Crystal record: Ti6ZnSn (P4/mmm)

This crystal was modelled from Ti3Sn (Pm-3m) by making a 1 + 1 superlattice of Sn and Zn (001) planes.

Structure relaxed by r2SCAN in the program VASP. Also run on that structure: the hybrid HSE06 (VASP). Relaxed separately: PBEsol (VASP) and the machine-learned potential MACE-MPA-0.

Computing times, on virtual CPUs of a shared Intel Xeon server
Method | k-points | One run
r2SCAN (VASP) | 9×9×4 | not given
r2SCAN (GPAW) | 9×9×4 | 3.1 min on 8 CPUs
PBEsol (VASP) | 9×9×4 | not given
TPSS (VASP) | 9×9×4 | not given
TM (VASP) | 9×9×4 | not given
HSE06 (VASP) | 8×8×4 | not given
MACE-MPA-0 | n/a | under 1 s on 1 CPU
One run is the wall time to compute the 8-atom cell from scratch, at fixed geometry with those k-points, plus any analysis of its bands, orbitals and charges, which differs between methods. HSE06 (VASP) takes its exact exchange from every second k-point along each axis.

HSE06 tends to make a metal's bands too wide and its moments too large, so a GGA is often nearer to measurement. The density of states is a broadened average over interpolated bands, and can be 20% or more from the value at the Fermi level itself.

Property | Method and value
Formation energy (eV/atom) | r2SCAN gives −0.203, PBEsol gives −0.227, MACE-MPA-0 gives −0.188
Volume per atom (Å³) | r2SCAN gives 16.95, PBEsol gives 16.38, MACE-MPA-0 gives 17.06
Bulk modulus (GPa) | MACE-MPA-0 gives 103
Density of states within 0.4 eV of E_F (states/eV per atom) | r2SCAN gives 1.20, HSE06 gives 0.84, PBEsol gives 1.25

It has no band gap in r2SCAN, and the states at the Fermi level are mainly Ti d. It has none in HSE06 either.

At 0 K, MACE-MPA-0 finds no imaginary vibration in a supercell of 32 atoms.

data_Ti6ZnSn
_symmetry_space_group_name_H-M 'P4/mmm'
_symmetry_Int_Tables_number 123
_cell_length_a 4.091
_cell_length_b 4.091
_cell_length_c 8.105
_cell_angle_alpha 90
_cell_angle_beta 90
_cell_angle_gamma 90
loop_
_atom_site_label
_atom_site_fract_x
_atom_site_fract_y
_atom_site_fract_z
Ti1 0 0.5 0.2416
Ti2 0.5 0.5 0
Ti3 0.5 0.5 0.5
Zn1 0 0 0
Sn1 0 0 0.5